Tetragonal Fe2CoGa from first principles

This crystal was derived from Fe2CoAl (P4/mmm; itself made from CoFe by substitution) by replacing Al by Ga.

PBE: plane-wave DFT (our DFT code), gave the structure
PET-OMat-S: machine-learned potential, relaxed for itself
revTPSS: meta-GGA DFT (VASP), at the PBE geometry

Computing times, on virtual CPUs of a shared Intel Xeon (Granite Rapids) server
Method | k-points | One run
PBE (our DFT code) | 11×11×10 | 94 s on 1 CPU
revTPSS (VASP) | 11×11×10 | not given
PET-OMat-S | n/a | under 1 s on 1 CPU
One run is the wall time to compute the 4-atom cell from scratch, at fixed geometry with those k-points, plus any analysis of its bands, orbitals and charges, which differs between methods.

The density of states is a broadened average over interpolated bands, and can be 20% or more from the value at the Fermi level itself. The Fermi velocity is from interpolated bands, which at times puts it 10 to 20% too low. Bulk Fe2CoGa was computed with parallel spins. At its relaxed geometry under PBE, the lower of two antiparallel starts ends about 80 meV per magnetic atom higher, and no other order was tried.

The crystal is tetragonal, P4/mmm (No. 123), with a = 3.583 Å, c = 3.747 Å. Its sites are Ga 1d (1/2, 1/2, 1/2); Fe 2f (0, 1/2, 0); Co 1b (0, 0, 1/2).

At 0 K, PBE finds no imaginary vibration at the zone centre.

Formation energy (eV/atom): PBE gives −0.123, PET-OMat-S gives −0.122
Spin moment per atom (μB): PBE gives 1.53, revTPSS gives 1.56
Volume per atom (Å³): PBE gives 12.03, PET-OMat-S gives 12.02
Bulk modulus (GPa): PBE gives 178, PET-OMat-S gives 144
Density of states at E_F (states/eV per atom): PBE gives 0.73, revTPSS gives 0.66
Shear modulus (GPa): PBE gives 63, PET-OMat-S gives 62
Highest phonon at Γ (cm⁻¹): PBE gives 275, PET-OMat-S gives 271
Mean Fermi velocity (10⁵ m/s): PBE gives 2.3, revTPSS gives 2.5

It has no band gap in PBE, and the states at the Fermi level are mainly Fe d and Co d.